CdFeOS (R3m)

CdFeOS was derived from MnFeOS (R3m; itself made from FeO by substitution) by replacing Mn by Cd.

Structure relaxed by PBEsol in the program VASP. Also run on that structure: PBE+U (GPAW; U = 4.0 eV on Fe 3d, U = 3.9 eV on Mn 3d). Relaxed separately: the machine-learned potential PET-OMat-S.

Computing times, on virtual CPUs of a shared server
Method | k-points | One run
PBEsol (VASP) | 14×14×14 | not given
PBE+U (GPAW) | 14×14×14 | 15 min on 8 CPUs
PET-OMat-S | n/a | under 1 s on 1 CPU
One run is the wall time to compute the 4-atom cell from scratch, at fixed geometry with those k-points, plus any analysis of its bands, orbitals and charges, which differs between methods.

A machine-learned potential finds that this structure, once disturbed, distorts and gains at least 18 meV per atom. The density of states is a broadened average over interpolated bands, and can be 20% or more from the value at the Fermi level itself. The formation energy's elemental references include the S8 molecule. The Fermi velocity is from interpolated bands, which at times puts it 10 to 20% too low. The spins were started parallel, and another order may lie lower.

The crystal is trigonal (R3m). Its primitive cell in fractional coordinates:
a, b, c = 3.282, 3.282, 6.266 Å; α, β, γ = 90°, 105.18°, 120°
O 0.5169 0.2584 0.7753
S 0.4739 0.7369 0.2108
Cd 0.0264 0.5132 0.5397
Fe 0.9828 0.9914 0.9742

Property | Method and value
Formation energy (eV/atom) | PBEsol gives −0.503
Spin moment per atom (μB) | PBEsol gives 0.93, PBE+U gives 0.99
Volume per atom (Å³) | PBEsol gives 13.93, PET-OMat-S gives 15.34
Density of states at E_F (states/eV per atom) | PBEsol gives 0.70, PBE+U gives 0.08
Mean Fermi velocity (10⁵ m/s) | PBEsol gives 1.9

It has no band gap in PBEsol, and the states at the Fermi level are mainly Fe d.

At 0 K, PET-OMat-S finds it unstable, with imaginary vibration at the zone centre (down to 130i cm⁻¹).